Relaxed structures: CsAu

Hydrostatic pressure was applied to CsAu. The atoms and the lattice relaxed at each pressure.

CsAu (Pm-3m), relaxed in LDA+SOC (VASP):
{"group": "Pm-3m", "cell": {"a": 4.047}, "sites": [["Au", "1b", 0.5, 0.5, 0.5], ["Cs", "1a", 0, 0, 0]]}

CsAu (Pm-3m), at 1.5 GPa, relaxed in PBEsol (Quantum ESPRESSO):
{"group": "Pm-3m", "cell": {"a": 4.041}, "sites": [["Au", "1b", 0.5, 0.5, 0.5], ["Cs", "1a", 0, 0, 0]]}

CsAu (Pm-3m), at 1.5 GPa, relaxed in LDA+SOC (VASP):
{"group": "Pm-3m", "cell": {"a": 3.967}, "sites": [["Au", "1b", 0.5, 0.5, 0.5], ["Cs", "1a", 0, 0, 0]]}

CsAu (Pm-3m), at 3 GPa, relaxed in PBEsol (Quantum ESPRESSO):
{"group": "Pm-3m", "cell": {"a": 3.965}, "sites": [["Au", "1b", 0.5, 0.5, 0.5], ["Cs", "1a", 0, 0, 0]]}

CsAu (Pm-3m), at 3 GPa, relaxed in LDA+SOC (VASP):
{"group": "Pm-3m", "cell": {"a": 3.907}, "sites": [["Au", "1b", 0.5, 0.5, 0.5], ["Cs", "1a", 0, 0, 0]]}

CsAu (Pm-3m), at 4.5 GPa, relaxed in PBEsol (Quantum ESPRESSO):
{"group": "Pm-3m", "cell": {"a": 3.906}, "sites": [["Au", "1b", 0.5, 0.5, 0.5], ["Cs", "1a", 0, 0, 0]]}

CsAu (Pm-3m), at 4.5 GPa, relaxed in LDA+SOC (VASP):
{"group": "Pm-3m", "cell": {"a": 3.859}, "sites": [["Au", "1b", 0.5, 0.5, 0.5], ["Cs", "1a", 0, 0, 0]]}
